Relaxed structures: In5N2P2Sb

Films of In5N2P2Sb with (100) faces were cut to different thicknesses. Each has the bulk's composition, and bare surfaces. Indices refer to the conventional cell of the ordered crystal (I-4m2). The in-plane lattice was held at the bulk's, and all atoms relaxed.

The (100) surface of In5N2P2Sb (I-4m2), 3.9 Å film, relaxed in PBEsol:
20
Lattice="29.3119 0 0 0 3.9173 0 0 0 14.9586" pbc="T T F"
Sb 22.122 0 3.29
In 23.604 1.959 4.555
In 19.872 0 4.975
N 19.1 1.959 5.362
N 25.44 1.959 5.436
P 15.577 0 5.594
In 26.32 0 5.578
P 28.811 0 5.655
In 17.072 1.959 5.734
In 29.248 1.959 7.097
In 14.592 0 7.862
In 2.416 0 9.225
P 14.155 1.959 9.303
P 0.921 1.959 9.364
In 11.664 1.959 9.381
N 10.784 0 9.523
N 4.444 0 9.597
In 5.216 1.959 9.984
In 8.948 0 10.403
Sb 7.467 1.959 11.668

The (100) surface of In5N2P2Sb (I-4m2), 5.9 Å film, relaxed in PBEsol:
30
Lattice="29.3119 0 0 0 3.9173 0 0 0 16.9172" pbc="T T F"
Sb 21.85 0 5.861
P 27.244 0 6.133
P 16.624 0 6.179
N 4.159 0 6.718
N 10.776 0 6.682
In 28.646 1.959 6.734
In 5.027 1.959 6.753
In 11.694 1.959 6.797
In 23.589 1.959 6.81
In 17.969 1.959 6.86
In 2.848 0 8.459
In 9.532 0 8.459
In 15.339 0 8.459
In 20.571 0 8.459
In 26.122 0 8.459
P 1.219 1.959 8.459
Sb 7.437 1.959 8.459
P 13.707 1.959 8.459
N 19.435 1.959 8.459
N 24.953 1.959 8.459
In 11.694 1.959 10.12
In 17.969 1.959 10.057
In 23.589 1.959 10.107
N 4.159 0 10.2
N 10.776 0 10.235
In 5.027 1.959 10.164
In 28.646 1.959 10.183
P 16.624 0 10.739
P 27.244 0 10.784
Sb 21.85 0 11.056

The (100) surface of In5N2P2Sb (I-4m2), 7.8 Å film, relaxed in PBEsol:
40
Lattice="29.3119 0 0 0 3.9173 0 0 0 18.8757" pbc="T T F"
N 10.802 0 5.81
In 4.716 1.959 6.027
In 11.64 1.959 5.97
N 3.93 0 6.187
P 17.016 0 6.285
Sb 22.031 0 6.893
P 27.039 0 6.909
Sb 7.312 1.959 7.237
In 28.505 1.959 7.342
In 9.347 0 7.351
In 18.023 1.959 7.435
P 13.486 1.959 7.734
In 15.074 0 7.94
In 2.963 0 8.094
In 23.572 1.959 8.133
P 1.406 1.959 8.503
In 20.359 0 9.233
N 19.205 1.959 9.213
N 10.439 0 9.287
In 26.256 0 9.347
In 11.6 1.959 9.529
In 5.703 1.959 9.642
N 25.095 1.959 9.589
N 4.549 0 9.663
P 16.062 0 10.372
In 8.916 0 10.743
In 17.619 1.959 10.782
In 0.418 1.959 10.936
P 28.142 0 11.142
In 3.368 0 11.441
In 13.849 0 11.534
In 24.003 1.959 11.525
Sb 21.968 0 11.639
Sb 7.375 1.959 11.983
P 12.383 1.959 11.967
P 2.36 1.959 12.591
N 18.586 1.959 12.688
In 19.372 0 12.849
In 26.296 0 12.905
N 25.458 1.959 13.066
